Computed properties of Y2ScAg3 (P4/mmm)

Y2ScAg3 was built from Y2ScCu3 (P4/mmm) by replacing Cu by Ag.

Method
r2SCAN: meta-GGA DFT, gave the structure
HSE06: hybrid DFT, relaxed for itself

Computing times, on virtual CPUs of a shared AMD EPYC server
Method | k-points | One run
r2SCAN | 12×12×4 | 71 s on 1 CPU
r2SCAN+SOC | 12×12×4 | 95 s on 2 CPUs
HSE06 | 10×10×3 | 40 s on 6 CPUs
One run is the wall time to compute the 6-atom cell from scratch, at fixed geometry with those k-points, plus any analysis of its bands, orbitals and charges, which differs between methods.

The plasma energy is the unscreened one, from the bands' slopes on the Fermi surface, which was sampled on a fine grid of its own, and not on the k-mesh. It is not the plasmon's energy, which is shifted by transitions between bands. Among metals that have been measured, Drude fits to optical data mostly come within 10% of such values for simple and noble metals. They are up to about 40% lower for transition metals and their compounds, and lower still for strongly correlated ones. The mean over directions is a root mean square. The resistivity is only the part that phonons cause in a perfect, ordered crystal, by the Boltzmann equation with harmonic phonons and no thermal expansion. In tests, half of 74 compounds measured 1.1 to 2 times r2SCAN's value, or 1.2 to 2.1 times PBEsol's, in part from their defects. A quarter measured more, carbides often several times as much, and a few about a third less than was computed. The mean over directions is the inverse of the mean conductivity, and is near a polycrystal's value. HSE06 tends to make a metal's bands too wide and its moments too large, so a GGA is often nearer to measurement.

Structure
The crystal is tetragonal (P4/mmm). Its primitive cell in extended XYZ format, in Å:
6
Lattice="3.5543 0 0 0 3.5543 0 0 0 10.6726" pbc="T T T"
Sc 0 0 0
Ag 1.777 1.777 5.336
Ag 1.777 1.777 1.577
Ag 1.777 1.777 9.095
Y 0 0 3.488
Y 0 0 7.184

Properties
Formation energy (eV/atom): r2SCAN gives −0.318, HSE06 gives −0.319
Volume per atom (Å³): r2SCAN gives 22.47, HSE06 gives 22.89
Resistivity from phonons at 300 K (mean over directions), in μΩ cm: r2SCAN gives 21.1
Drude plasma energy (mean over directions), in eV: r2SCAN gives 4.85

It has no band gap in r2SCAN. It has none in HSE06 either.

Stability
At 0 K, r2SCAN finds no imaginary vibration in a supercell of 192 atoms.